Rb2K2AgAuP2 (Pm)

Rb2K2AgAuP2 was modelled from RbKAgP (Ama2) by making a 2 + 2 superlattice of Ag and Au (100) planes (on the ordered crystal's own axes).

The geometry is from HSE06 (VASP, 450 eV cutoff) under symmetry constraints. Values from r2SCAN (VASP) and the machine-learned potential PET-OMat-S follow a separate relaxation.

Computing times, on virtual CPUs of a shared Intel Xeon server
Method | k-points | One run
HSE06 (VASP) | 3×3×2 | not given
r2SCAN (VASP) | 4×4×2 | not given
TASK (GPAW) | 4×4×2 | 16 min on 8 CPUs
PBE0 (VASP) | 2×2×1 | not given
PET-OMat-S | n/a | under 1 s on 1 CPU
One run is the wall time to compute the 16-atom cell from scratch, at fixed geometry with those k-points, plus any analysis of its bands, orbitals and charges, which differs between methods. Semilocal runs correct the energies, forces and stresses of HSE06 (VASP) for a coarse k-mesh, and a single run's time leaves them out.

The formation energy's elemental references include orthorhombic P. The HSE06 k-mesh is coarse, which can put its gap about 0.05 eV off.

The crystal is monoclinic (Pm). Its primitive cell in extended XYZ format, in Å:
16
Lattice="6.3599 -0.045 0 -1.6597 6.1359 0 0 0 12.4293" pbc="T T T"
P 2.11 5.5 1.554
P 2.163 5.609 7.768
P -0.142 2.608 4.662
P -0.142 2.608 10.875
K 4.317 2.956 1.554
K 4.257 2.926 7.768
K 2.941 1.207 4.637
K 2.941 1.207 10.899
Rb 0.677 0.877 1.554
Rb 0.652 0.86 7.768
Rb 4.027 5.231 4.642
Rb 4.027 5.231 10.895
Au 0.97 4.113 12.379
Au 0.97 4.113 3.157
Ag 0.966 4.116 6.248
Ag 0.966 4.116 9.289

Property | HSE06 | r2SCAN | PET-OMat-S
Band gap (eV) | 1.68 | 1.29 | n/a
Formation energy (eV/atom) | −0.421 | −0.504 | −0.413
Volume per atom (Å³) | 30.26 | 29.69 | 31.07
Bulk modulus (GPa) | n/a | n/a | 19
Harmonic-mean electron mass (m_e) | 0.371 | 0.372 | n/a

In HSE06 the gap is nearly direct in this ordered cell. PBE0 typically makes a semiconductor's gap 0.5 eV too wide. The hybrid PBE0 in the program VASP disagrees on the band gap, giving 2.35 eV.

At 0 K, PET-OMat-S finds no imaginary vibration in a supercell of 64 atoms.